Relaxed structures: TaMoS2Te2

The amount of Bi in TaMoS2Te2 was varied, by putting it in place of one Te atom (next to 3 Mo) in cells of 24 and 12 atoms. In each cell the atoms and the lattice relaxed.

Bi substituting for Te (next to 3 Mo) in TaMoS2Te2 (P3m1), 12.5% Bi, relaxed in PBE+D3(BJ) (VASP):
{"group": "P3m1", "cell": {"a": 6.805, "c": 12.754}, "sites": [["Bi", "1a", 0, 0, 0.4014], ["Mo", "1c", "2/3", "1/3", 0.2359], ["Mo", "3d", 0.1669, 0.3338, 0.2345], ["S", "1a", 0, 0, 0.1273], ["S", "1c", "2/3", "1/3", 0.6168], ["S", "3d", 0.1688, 0.3375, 0.6238], ["S", "3d", 0.5002, 0.0005, 0.1252], ["Ta", "1a", 0, 0, 0.7364], ["Ta", "3d", 0.5062, 0.0124, 0.7371], ["Te", "1c", "2/3", "1/3", 0.8972], ["Te", "3d", 0.001, 0.5005, 0.3839], ["Te", "3d", 0.1664, 0.3327, 0.8905]]}

Bi substituting for Te (next to 3 Mo) in TaMoS2Te2 (P3m1), 25% Bi, relaxed in PBE+D3(BJ) (VASP):
12
Lattice="3.3813 0 0 -1.6906 2.9283 0 0 0 25.7558" pbc="T T T"
S 1.691 0.976 1.549
Mo 0 0 2.908
Bi 1.691 0.976 5.156
S 0 0 8.057
Ta 1.691 0.976 9.547
Te 0 0 11.524
S 1.691 0.976 14.528
Mo 0 0 15.97
Te 1.691 0.976 17.868
S 0 0 20.828
Ta 1.691 0.976 22.309
Te 0 0 24.291
